Relaxed structures: In3Ag5O4

In In3Ag5O4, every Ag atom was replaced by Li, Na or Au. Each began in the structure of In3Ag5O4, and the atoms and the lattice relaxed within its symmetry.

In3Na5O4 (C2/m), held on the lattice of In3Ag5O4, relaxed in PBE (VASP):
{"group": "C2/m", "cell": {"a": 11.713, "b": 7.576, "c": 6.421, "beta": 120.91}, "sites": [["In", "2d", 0, 0.5, 0.5], ["In", "4f", 0.25, 0.25, 0.5], ["Na", "2a", 0, 0, 0], ["Na", "2b", 0, 0.5, 0], ["Na", "2c", 0, 0, 0.5], ["Na", "4e", 0.25, 0.25, 0], ["O", "4i", 0.1393, 0, 0.3778], ["O", "4i", 0.146, 0.5, 0.8861]]}
